Computed properties of WNb2Co (R-3m)

This crystal was derived from WMo2Co (R-3m; itself made from Mo by substitution) by replacing Mo by Nb.

We optimised the atoms and lattice with plane-wave r2SCAN in VASP, keeping the symmetry. For comparison we relaxed it with PBEsol (Quantum ESPRESSO) and the machine-learned potential PET-OMat-S.

Computing times, on virtual CPUs of a shared Intel Xeon server
Method | k-points | One run
r2SCAN (VASP) | 15×15×15 | not given
PBEsol (Quantum ESPRESSO) | 15×15×15 | 5.3 min on 16 CPUs
PET-OMat-S | n/a | under 1 s on 1 CPU
PBEsol+DMFT (w2dynamics) | 14×14×14 | not given
One run is the wall time to compute the 4-atom cell from scratch, at fixed geometry with those k-points, plus any analysis of its bands, orbitals and charges, which differs between methods. DMFT's k-points and times are for primitive cells, which can have fewer atoms, and one run covers its bands and all the iterations of its loop.

A machine-learned potential finds that this structure, once disturbed, distorts and gains at least 298 meV per atom. r2SCAN tends to overstate a metal's moments. The Fermi velocity is from interpolated bands, which at times puts it 10 to 20% too low. The density of states is a broadened average over interpolated bands, and can be 20% or more from the value at the Fermi level itself. The spins were started parallel, and another order may lie lower.

The crystal is trigonal (R-3m). Its primitive cell in JSON:
{"lattice_angstrom": [[-2.7897, 0.0, 0.0], [1.3949, -2.416, 0.0], [1.3949, 0.8053, 9.5326]], "species": ["Co", "Nb", "Nb", "W"], "fractional": [[0.0, 0.0, 0.0], [0.4888, 0.7444, 0.2332], [0.5112, 0.2556, 0.7668], [0.0, 0.5, 0.5]]}

Property | r2SCAN | PBEsol | PET-OMat-S
Formation energy (eV/atom) | 0.356 | 0.325 | 0.309
Spin moment per atom (μB) | 0.35 | 0.13 | n/a
Volume per atom (Å³) | 16.06 | 15.40 | 16.12
Density of states at E_F (states/eV per atom) | 0.98 | 1.14 | n/a
Mean Fermi velocity (10⁵ m/s) | 3.4 | 3.1 | n/a

It has no band gap in r2SCAN, and the states at the Fermi level are mainly Nb d and Co d. Dynamical mean-field theory (PBEsol+DMFT in w2dynamics; U = 7.3 eV and J = 0.88 eV on Co d; U = 3 eV and J = 0.48 eV on Nb d) describes the paramagnet at 600 K. Such results depend on U and J. The paramagnet is a Fermi liquid. It has a mass enhancement of 1.4 and no large unscreened d moment.

At 0 K, PET-OMat-S finds it unstable against strain. In r2SCAN it is unstable against its elements.